Relaxed structures: BaScP2O8

One point defect at a time was put into BaScP2O8: O vacancy (3-fold site); Ba interstitial; H interstitial. The perfect cell has 36 atoms. Its lattice was held, and the atoms relaxed.

BaScP2O8 (P-3m1), relaxed in r2SCAN:
{"group": "P-3m1", "cell": {"a": 5.278, "c": 7.428}, "sites": [["Ba", "1a", 0, 0, 0], ["O", "2d", "1/3", "2/3", 0.0494], ["O", "6i", 0.1752, 0.3504, 0.3238], ["P", "2d", "1/3", "2/3", 0.2552], ["Sc", "1b", 0, 0, 0.5]]}

A neutral O vacancy (3-fold site) in BaScP2O8 (P-3m1), 36-atom cell, relaxed in r2SCAN:
35
Lattice="-5.2776 0 -7.4282 2.6388 4.5705 -7.4282 2.6388 -4.5705 -7.4282" pbc="T T T"
Sc 0.033 -0.109 -18.542
O -1.47 0.647 -17.395
O 1.27 1.011 -17.31
O 0.145 -1.606 -17.201
Ba 0.157 0.181 -14.887
Ba -2.579 4.24 -14.867
O 2.625 -1.537 -14.469
O 0.015 3.072 -14.446
P -2.36 -1.72 -13.127
P 2.674 -1.569 -12.941
P 0.074 3.041 -12.917
O -2.785 -3.03 -12.596
O -1.295 -0.955 -12.453
O 4.018 -0.992 -12.465
O 1.497 -0.767 -12.37
O -0.075 1.589 -12.44
O -1.071 3.903 -12.367
Sc 0.099 0.048 -11.083
O -3.96 0.922 -10.001
O 2.857 2.973 -9.996
O 0.161 -1.561 -9.812
O -1.475 0.685 -9.825
O 1.324 0.997 -9.804
O 1.1 -3.884 -9.664
P -2.695 1.499 -9.353
P 2.706 1.548 -9.421
P -0.089 -2.969 -9.274
O 2.806 1.617 -7.899
O -0.192 -2.946 -7.757
O -2.834 1.447 -7.828
Ba -0.218 0.091 -7.487
O 2.3 -1.186 -6.92
O -0.055 1.52 -5.058
O -1.204 -0.959 -5.033
Sc -0.241 0.122 -3.58

A neutral O vacancy (3-fold site) in BaScP2O8 (P-3m1), 36-atom cell, relaxed in PBEsol:
35
Lattice="-5.267 0 -7.375 2.6335 4.5614 -7.375 2.6335 -4.5614 -7.375" pbc="T T T"
Sc 0.031 -0.11 -18.418
O -1.414 0.723 -17.277
O 1.311 0.914 -17.171
O 0.045 -1.586 -17.061
O -2.448 1.607 -15.172
Ba 0.165 0.196 -14.781
Ba -2.544 4.212 -14.753
O 2.602 -1.541 -14.404
O 0.016 3.063 -14.379
P -2.346 -1.708 -13.088
P 2.664 -1.57 -12.872
P 0.084 3.032 -12.845
O -2.713 -3.034 -12.528
O -1.322 -0.875 -12.41
O 3.994 -0.941 -12.398
O -0.003 1.572 -12.36
O 1.457 -0.811 -12.281
O -1.096 3.848 -12.283
Sc 0.094 0.043 -11.01
O -3.918 0.834 -9.931
O 2.743 2.979 -9.895
O 0.061 -1.541 -9.732
O -1.423 0.757 -9.74
O 1.346 0.898 -9.7
O 1.17 -3.791 -9.546
P -2.697 1.495 -9.264
P 2.696 1.54 -9.322
P -0.091 -2.962 -9.172
O -0.221 -2.929 -7.653
O -2.843 1.427 -7.734
Ba -0.23 0.095 -7.432
O 2.271 -1.214 -6.944
O -1.203 -0.908 -5.016
O 0 1.504 -5.032
Sc -0.244 0.134 -3.548

A neutral Ba interstitial in BaScP2O8 (P-3m1), 36-atom cell, relaxed in r2SCAN:
{"group": "R3", "cell": {"a": 9.141, "c": 22.285}, "sites": [["Ba", "3a", 0, 0, 0.7708], ["Ba", "9b", 0.0009, 0.3538, 0.6653], ["O", "3a", 0, 0, 0.3179], ["O", "3a", 0, 0, 0.6549], ["O", "3a", 0, 0, 0.9818], ["O", "9b", 0.0003, 0.5058, 0.775], ["O", "9b", 0.0006, 0.1565, 0.8882], ["O", "9b", 0.0007, 0.6633, 0.6834], ["O", "9b", 0.0011, 0.5104, 0.1082], ["O", "9b", 0.1581, 0.8242, 0.7747], ["O", "9b", 0.159, 0.0016, 0.5632], ["O", "9b", 0.1593, 0.0026, 0.2265], ["P", "3a", 0, 0, 0.2495], ["P", "3a", 0, 0, 0.5863], ["P", "3a", 0, 0, 0.9141], ["P", "9b", 0.0007, 0.662, 0.7516], ["Sc", "9b", 0.0131, 0.3366, 0.1693]]}

A neutral Ba interstitial in BaScP2O8 (P-3m1), 36-atom cell, relaxed in PBEsol:
{"group": "R3", "cell": {"a": 9.123, "c": 22.125}, "sites": [["Ba", "3a", 0, 0, 0.7724], ["Ba", "9b", 0.0001, 0.3545, 0.6655], ["O", "3a", 0, 0, 0.3193], ["O", "3a", 0, 0, 0.6567], ["O", "3a", 0, 0, 0.9835], ["O", "9b", 0.0003, 0.1573, 0.8886], ["O", "9b", 0.0003, 0.5059, 0.7751], ["O", "9b", 0.0005, 0.5075, 0.4404], ["O", "9b", 0.0007, 0.6611, 0.6817], ["O", "9b", 0.1583, 0.825, 0.4406], ["O", "9b", 0.1601, 0.0016, 0.5639], ["O", "9b", 0.161, 0.004, 0.2268], ["P", "3a", 0, 0, 0.2501], ["P", "3a", 0, 0, 0.5874], ["P", "3a", 0, 0, 0.915], ["P", "9b", 0.0009, 0.6627, 0.7506], ["Sc", "9b", 0.0132, 0.337, 0.1693]]}

A neutral H interstitial in BaScP2O8 (P-3m1), 36-atom cell, relaxed in r2SCAN:
37
Lattice="-5.2776 0 -7.4282 2.6388 4.5705 -7.4282 2.6388 -4.5705 -7.4282" pbc="T T T"
Sc -0.019 0.069 -18.57
O -0.015 -1.565 -17.294
O -1.412 0.832 -17.239
O 1.332 0.855 -17.217
O -2.509 1.762 -15.204
H -1.635 2.192 -14.918
Ba 0.123 -0.14 -14.844
O -2.612 -1.441 -14.466
O 2.565 -1.434 -14.485
O -0.256 2.891 -14.479
P 2.634 -1.441 -12.958
P -0.077 3.074 -12.962
P -2.64 -1.419 -12.937
O 3.911 -0.734 -12.496
O -2.672 -2.86 -12.406
O -1.38 -0.712 -12.423
O 1.413 -0.705 -12.385
O -1.268 3.874 -12.433
O -0.007 1.696 -12.306
Sc 0.007 0.067 -11.093
O 1.192 -3.725 -9.888
O -3.957 0.865 -9.882
O 2.606 3.019 -9.928
O -0.042 -1.547 -9.822
O -1.443 0.813 -9.826
O 1.354 0.859 -9.615
P -2.696 1.559 -9.359
P 2.647 1.613 -9.368
P -0.037 -2.997 -9.328
O 0.022 -2.994 -7.799
O -2.72 1.559 -7.827
Ba 2.538 -4.248 -7.435
Ba -0.094 0.029 -7.433
O -1.423 -0.729 -5.208
O 1.379 -0.679 -5.047
O -0.016 1.678 -5.043
Sc -0.07 0.062 -3.772

A neutral H interstitial in BaScP2O8 (P-3m1), 36-atom cell, relaxed in PBEsol:
37
Lattice="-5.267 0 -7.375 2.6335 4.5614 -7.375 2.6335 -4.5614 -7.375" pbc="T T T"
Sc -0.024 0.065 -18.437
O -0.021 -1.565 -17.172
O -1.4 0.811 -17.101
O 1.32 0.834 -17.074
O -2.475 1.817 -15.081
H -1.543 2.242 -14.796
Ba 0.107 -0.17 -14.741
O -2.589 -1.444 -14.393
O 2.537 -1.425 -14.418
O -0.267 2.841 -14.398
P -2.631 -1.412 -12.856
P 2.622 -1.433 -12.885
P -0.084 3.064 -12.875
O 3.901 -0.713 -12.426
O -1.284 3.877 -12.367
O -2.668 -2.856 -12.314
O -1.372 -0.695 -12.334
O 1.394 -0.703 -12.299
O -0.004 1.699 -12.184
Sc 0.01 0.067 -11.002
O 2.595 2.998 -9.91
O 1.195 -3.725 -9.814
O -3.96 0.842 -9.805
O -0.052 -1.542 -9.738
O -1.433 0.797 -9.731
O 1.349 0.842 -9.516
P -2.697 1.547 -9.275
P 2.649 1.613 -9.283
P -0.039 -2.999 -9.242
O 0.036 -2.994 -7.707
O -2.731 1.557 -7.737
Ba 2.521 -4.222 -7.379
Ba -0.087 0.033 -7.381
O -1.422 -0.711 -5.203
O 1.365 -0.666 -5.036
O -0.01 1.669 -5.022
Sc -0.075 0.062 -3.755
